Relaxed structures: Sn3SeTe2

In Sn3SeTe2 at 1 GPa, every Sn atom was replaced by Cd or Hg. Each began in the structure of Sn3SeTe2, and the atoms and the lattice relaxed at 1 GPa within its symmetry.

Cd3SeTe2 (P-3m1), at 1 GPa, relaxed in PBE (VASP):
{"group": "P-3m1", "cell": {"a": 4.193, "c": 10.447}, "sites": [["Cd", "1a", 0, 0, 0], ["Cd", "2d", "1/3", "2/3", 0.3481], ["Se", "1b", 0, 0, 0.5], ["Te", "2d", "1/3", "2/3", 0.8272]]}

Hg3SeTe2 (P-3m1), at 1 GPa, relaxed in PBE (VASP):
{"group": "P-3m1", "cell": {"a": 4.234, "c": 10.421}, "sites": [["Hg", "1a", 0, 0, 0], ["Hg", "2d", "1/3", "2/3", 0.3464], ["Se", "1b", 0, 0, 0.5], ["Te", "2d", "1/3", "2/3", 0.8285]]}
